AgNbS3 (R3)

AgNbS3 was derived from LiNbS3 (R3c; itself made from NaNbO3 by substitution) by replacing Li by Ag, then rearranging the Ag and Nb atoms into a pattern of space group R3.

The geometry is from PBEsol (our DFT code, 420 eV cutoff) under symmetry constraints. Single-point runs followed with the hybrid HSE06@PBE (GPAW). Values from the machine-learned potential MACE-MPA-0 and r2SCAN (our DFT code) follow a separate relaxation.

Computing times, on virtual CPUs of a shared Intel Xeon (Granite Rapids) server
Method | k-points | One run
PBEsol (our DFT code) | 4×4×4 | 2.7 min on 1 CPU
r2SCAN (our DFT code) | 4×4×4 | 2.3 min on 1 CPU
HSE06@PBE (GPAW) | 2×2×2 | not given
MACE-MPA-0 | n/a | under 1 s on 1 CPU
One run is the wall time to compute the 20-atom cell from scratch, at fixed geometry with those k-points, plus any analysis of its bands, orbitals and charges, which differs between methods.

The formation energy's elemental references include the S8 molecule. In r2SCAN, the valence edge lies off the points of symmetry and was only roughly located, which at times puts the hole mass 10% or more off.

The crystal is trigonal (R3). Its primitive cell in extended XYZ format, in Å:
20
Lattice="5.3949 3.1148 0 0 6.2295 0 3.5966 0 11.679" pbc="T T T"
Ag 7.193 6.23 11.321
Ag 7.193 6.23 6.019
Ag 5.395 3.115 0.086
Ag 3.597 6.23 3.006
Nb 5.395 3.115 5.295
Nb 3.597 6.23 8.63
Nb 1.798 3.115 2.346
Nb 5.395 3.115 8.603
S 1.645 5.061 4.2
S 3.659 2.025 9.925
S 3.56 2.274 4.2
S 5.319 5.163 9.925
S 5.584 5.124 4.2
S 7.207 8.386 9.925
S 3.512 4.199 1.309
S 5.211 7.394 7.112
S 5.398 7.171 1.309
S 7.175 3.931 7.112
S 1.88 1.089 1.309
S 3.798 4.249 7.112

At 0 K, MACE-MPA-0 finds a vibration that is very soft or unstable.

Property | PBEsol | HSE06@PBE | MACE-MPA-0 | r2SCAN
Band gap (eV) | 0.20 | 0.83 | n/a | 0.38
Formation energy (eV/atom) | −0.595 | n/a | −0.523 | −0.726
Volume per atom (Å³) | 19.63 | n/a | 20.99 | 20.73
Harmonic-mean hole mass (m_e) | n/a | n/a | n/a | 1.05

The PBEsol gap is so narrow that the bands may be crossed or inverted.